Relaxed structures: RbC2N3

One point defect at a time was put into RbC2N3: Rb vacancy; N interstitial. The perfect cell has 24 atoms. Its lattice was held, and the atoms relaxed.

RbC2N3 (Pbcm), relaxed in PBEsol (VASP):
{"group": "Pbcm", "cell": {"a": 8.557, "b": 6.538, "c": 7.663}, "sites": [["C", "4d", 0.1832, 0.2292, 0.25], ["C", "4d", 0.4365, 0.1462, 0.75], ["N", "4d", 0.0776, 0.1116, 0.25], ["N", "4d", 0.2854, 0.1255, 0.75], ["N", "4d", 0.4257, 0.6438, 0.75], ["Rb", "4c", 0.1813, 0.75, 0]]}

A neutral Rb vacancy in RbC2N3 (Pbcm), 24-atom cell, spin-polarized, relaxed in PBEsol (VASP):
23
Lattice="0 6.5383 0 0 0 7.6634 8.5573 0 0" pbc="T T T"
Rb 7.214 1.635 0
N 6.079 5.585 1.457
N 4.944 2.255 1.791
C 6.932 4.685 1.832
C 4.817 5.563 1.776
C 3.784 2.214 2.012
N 3.669 5.664 2.031
N 0.599 0.807 2.112
N 7.795 3.931 2.129
C 1.579 1.47 2.172
N 2.537 2.316 2.325
Rb 6.933 1.635 3.832
Rb 1.517 4.904 3.832
N 2.537 0.953 5.339
C 1.579 1.799 5.491
N 7.795 5.876 5.534
N 0.599 2.462 5.552
N 3.669 4.143 5.632
C 3.784 1.055 5.651
C 6.932 5.123 5.831
N 4.944 1.014 5.873
C 4.817 4.244 5.887
N 6.079 4.222 6.206

A neutral N interstitial in RbC2N3 (Pbcm), 24-atom cell, spin-polarized, relaxed in PBEsol (VASP):
25
Lattice="0 6.5383 0 0 0 7.6634 8.5573 0 0" pbc="T T T"
Rb 1.393 4.952 0.021
N 3.681 5.644 1.668
C 4.858 5.627 1.743
N 0.641 0.743 1.797
C 1.543 1.512 1.8
C 3.709 2.331 1.808
N 4.888 2.357 1.82
N 2.416 2.464 1.806
N 6.147 5.761 1.826
N 7.901 4.023 1.944
C 7.008 4.801 1.887
Rb 6.998 1.701 3.709
Rb 1.773 4.846 3.664
N 6.337 4.521 5.149
C 7.411 5.212 5.357
N 8.359 5.922 5.42
N 2.454 0.815 5.633
C 3.739 0.973 5.643
N 4.921 0.963 5.64
C 1.521 1.707 5.676
N 0.564 2.406 5.709
N 3.241 3.846 5.928
C 4.406 3.984 6.054
N 5.661 4.222 6.29
Rb 6.961 1.66 7.612
